Relaxed structures: ScIn2AlO6

In ScIn2AlO6, one O atom in 18 (next to 3 Al) was replaced by N or F. All runs used one cell of 30 atoms, in which the atoms and the lattice relaxed.

ScIn2AlO6 (P-6m2), relaxed in r2SCAN+D3(BJ):
{"group": "P-6m2", "cell": {"a": 3.354, "c": 12.078}, "sites": [["Al", "1e", "2/3", "1/3", 0], ["In", "2g", 0, 0, 0.2374], ["O", "1a", 0, 0, 0], ["O", "1b", 0, 0, 0.5], ["O", "2h", "1/3", "2/3", 0.3247], ["O", "2i", "2/3", "1/3", 0.1527], ["Sc", "1d", "1/3", "2/3", 0.5]]}

N substituting for O (next to 3 Al) in ScIn2AlO6 (P-6m2), 1 in 18, spin-polarized, relaxed in r2SCAN:
{"group": "P-62m", "cell": {"a": 5.831, "c": 12.153}, "sites": [["Al", "3f", 0, 0.3389, 0], ["In", "2e", 0, 0, 0.2402], ["In", "4h", "1/3", "2/3", 0.2374], ["N", "1a", 0, 0, 0], ["O", "1b", 0, 0, 0.5], ["O", "2c", "1/3", "2/3", 0], ["O", "2d", "1/3", "2/3", 0.5], ["O", "6i", 0, 0.333, 0.1536], ["O", "6i", 0, 0.6662, 0.3253], ["Sc", "3g", 0, 0.6664, 0.5]]}

N substituting for O (next to 3 Al) in ScIn2AlO6 (P-6m2), 1 in 18, spin-polarized, relaxed in PBE:
{"group": "P-62m", "cell": {"a": 5.882, "c": 12.317}, "sites": [["Al", "3f", 0, 0.3381, 0], ["In", "2e", 0, 0, 0.2402], ["In", "4h", "1/3", "2/3", 0.2378], ["N", "1a", 0, 0, 0], ["O", "1b", 0, 0, 0.5], ["O", "2c", "1/3", "2/3", 0], ["O", "2d", "1/3", "2/3", 0.5], ["O", "6i", 0, 0.3331, 0.1535], ["O", "6i", 0, 0.6663, 0.3262], ["Sc", "3g", 0, 0.6664, 0.5]]}

N substituting for O (next to 3 Al) in ScIn2AlO6 (P-6m2), 1 in 18, spin-polarized, relaxed in r2SCAN+D3(BJ):
{"group": "P-62m", "cell": {"a": 5.817, "c": 12.116}, "sites": [["Al", "3f", 0, 0.6611, 0], ["In", "2e", 0, 0, 0.2402], ["In", "4h", "1/3", "2/3", 0.2375], ["N", "1a", 0, 0, 0], ["O", "1b", 0, 0, 0.5], ["O", "2c", "1/3", "2/3", 0], ["O", "2d", "1/3", "2/3", 0.5], ["O", "6i", 0, 0.3338, 0.3253], ["O", "6i", 0, 0.667, 0.1537], ["Sc", "3g", 0, 0.3336, 0.5]]}

F substituting for O (next to 3 Al) in ScIn2AlO6 (P-6m2), 1 in 18, relaxed in r2SCAN:
{"group": "Amm2", "cell": {"a": 12.051, "b": 10.172, "c": 5.954}, "sites": [["Al", "2b", 0.5, 0, 0.4032], ["Al", "4e", 0.5, 0.1807, 0.8241], ["F", "2b", 0.5, 0, 0.9028], ["In", "4c", 0.2602, 0, 0], ["In", "8f", 0.2601, 0.1676, 0.5011], ["O", "2a", 0, 0, 0.9958], ["O", "4c", 0.1789, 0, 0.6637], ["O", "4c", 0.3582, 0, 0.321], ["O", "4d", 0, 0.167, 0.4989], ["O", "4e", 0.5, 0.1702, 0.5143], ["O", "8f", 0.1769, 0.1648, 0.1699], ["O", "8f", 0.3487, 0.169, 0.8399], ["Sc", "2a", 0, 0, 0.6654], ["Sc", "4d", 0, 0.1663, 0.1667]]}

F substituting for O (next to 3 Al) in ScIn2AlO6 (P-6m2), 1 in 18, relaxed in PBE:
{"group": "Amm2", "cell": {"a": 12.21, "b": 10.266, "c": 6.013}, "sites": [["Al", "2b", 0.5, 0, 0.4037], ["Al", "4e", 0.5, 0.1811, 0.8235], ["F", "2b", 0.5, 0, 0.9035], ["In", "4c", 0.2603, 0, 0.0002], ["In", "8f", 0.26, 0.1675, 0.5011], ["O", "2a", 0, 0, 0.9941], ["O", "4c", 0.1777, 0, 0.6637], ["O", "4c", 0.3584, 0, 0.3221], ["O", "4d", 0, 0.1676, 0.4992], ["O", "4e", 0.5, 0.1704, 0.5143], ["O", "8f", 0.1757, 0.1646, 0.1697], ["O", "8f", 0.3489, 0.1692, 0.84], ["Sc", "2a", 0, 0, 0.6645], ["Sc", "4d", 0, 0.1659, 0.1666]]}

F substituting for O (next to 3 Al) in ScIn2AlO6 (P-6m2), 1 in 18, relaxed in r2SCAN+D3(BJ):
{"group": "Amm2", "cell": {"a": 12.016, "b": 10.145, "c": 5.938}, "sites": [["Al", "2b", 0.5, 0, 0.402], ["Al", "4e", 0.5, 0.1806, 0.8246], ["F", "2b", 0.5, 0, 0.907], ["In", "4c", 0.2599, 0, 0.9998], ["In", "8f", 0.2601, 0.1675, 0.5009], ["O", "2a", 0, 0, 0.9957], ["O", "4c", 0.1788, 0, 0.6636], ["O", "4c", 0.3579, 0, 0.3206], ["O", "4d", 0, 0.167, 0.4988], ["O", "4e", 0.5, 0.17, 0.5143], ["O", "8f", 0.1769, 0.1649, 0.1698], ["O", "8f", 0.3486, 0.1688, 0.8396], ["Sc", "2a", 0, 0, 0.6653], ["Sc", "4d", 0, 0.1663, 0.1667]]}
